Zr2Hf3Al2C3 (R3m)

This crystal was derived from Zr2Ti3Al2C3 (R3m; itself made from Ti5Al2C3 by substitution) by replacing Ti by Hf.

How was it computed?
Structure relaxed by PBEsol in the program VASP. Relaxed separately: the machine-learned potential PET-OMat-S.

Computing times, on virtual CPUs of a shared server
Method | k-points | One run
PBEsol (VASP) | 11×11×11 | 3.4 min on 4 CPUs
r2SCAN (VASP) | 11×11×11 | 4.1 min on 16 CPUs
PET-OMat-S | n/a | under 1 s on 1 CPU
One run is the wall time to compute the 10-atom cell from scratch, at fixed geometry with those k-points, plus any analysis of its bands, orbitals and charges, which differs between methods.

The density of states is a broadened average over interpolated bands, and can be 20% or more from the value at the Fermi level itself. The formation energy's elemental references include diamond-cubic C.

What does the calculation predict?
Method | Formation energy (eV/atom) | Volume per atom (Å³) | Bulk modulus (GPa) | Density of states at E_F (states/eV per atom)
PBEsol | −0.804 | 15.77 | n/a | 0.26
PET-OMat-S | −0.788 | 16.18 | 139 | n/a

It has no band gap in PBEsol, and the states at the Fermi level are mainly Hf d and Zr d.

What is known of its stability?
At 0 K, PET-OMat-S finds no imaginary vibration in a supercell of 40 atoms.

Where are the atoms?
data_Zr2Hf3Al2C3
_symmetry_space_group_name_H-M 'R3m'
_symmetry_Int_Tables_number 160
_cell_length_a 3.272
_cell_length_b 3.272
_cell_length_c 51.042
_cell_angle_alpha 90
_cell_angle_beta 90
_cell_angle_gamma 120
loop_
_atom_site_label
_atom_site_fract_x
_atom_site_fract_y
_atom_site_fract_z
C1 0 0 0.8598
C2 0 0 0.1395
C3 0 0 0.9995
Al1 0 0 0.5965
Al2 0 0 0.4041
Hf1 0 0 0.5
Hf2 0 0 0.7836
Hf3 0 0 0.309
Zr1 0 0 0.6913
Zr2 0 0 0.2167